Crystal record: MgLaIrSi2 (I-4m2)

The starting structure is a calculated one from the Open Quantum Materials Database.

Method
Structure relaxed by r2SCAN in the program VASP. Also run on that structure: the hybrid HSE06 (VASP) and the hybrid HSE03 (VASP). Relaxed separately: the machine-learned potential MACE-MPA-0.

Computing times, on virtual CPUs of a shared AMD EPYC server
Method | k-points | One run
r2SCAN (VASP) | 9×9×9 | not given
r2SCAN (GPAW) | 9×9×9 | 8.2 min on 4 CPUs
r2SCAN+rVV10 (VASP) | 9×9×9 | not given
HSE06 (VASP) | 8×8×8 | not given
HSE03 (VASP) | 8×8×8 | not given
MACE-MPA-0 | n/a | under 1 s on 1 CPU
One run is the wall time to compute the 5-atom cell from scratch, at fixed geometry with those k-points, plus any analysis of its bands, orbitals and charges, which differs between methods. HSE06 (VASP) takes its exact exchange from every second k-point along each axis. HSE03 (VASP) takes its exact exchange from every second k-point along each axis.

HSE06 tends to make a metal's bands too wide and its moments too large, so a GGA is often nearer to measurement. HSE03 tends to make a metal's bands too wide and its moments too large, so a GGA is often nearer to measurement. HSE03 is the screened hybrid HSE with about the range that was first printed for it, which is shorter than HSE06's. The density of states is a broadened average over interpolated bands, and can be 20% or more from the value at the Fermi level itself.

Structure
The crystal is tetragonal, I-4m2 (No. 119), with a = 4.156 Å, c = 10.796 Å. Its sites are Mg 2c (0, 1/2, 1/4); Si 4e (0, 0, 0.3860); La 2a (0, 0, 0); Ir 2d (1/2, 0, 1/4).

Properties
Formation energy (eV/atom): r2SCAN gives −0.788, MACE-MPA-0 gives −0.736
Volume per atom (Å³): r2SCAN gives 18.64, MACE-MPA-0 gives 18.81
Bulk modulus (GPa): MACE-MPA-0 gives 118
Density of states at E_F (states/eV per atom): r2SCAN gives 0.42, HSE06 gives 0.29, HSE03 gives 0.34
Shear modulus (GPa): MACE-MPA-0 gives 62
Debye temperature from elasticity (K): MACE-MPA-0 gives 363
Highest phonon at Γ (cm⁻¹): MACE-MPA-0 gives 366

It has no band gap in r2SCAN. It has none in HSE06 or HSE03 either. N12 in the program VASP disagrees on the shear modulus, giving 78 GPa.

Stability
At 0 K, PBEsol in the program VASP finds no imaginary vibration at the zone centre.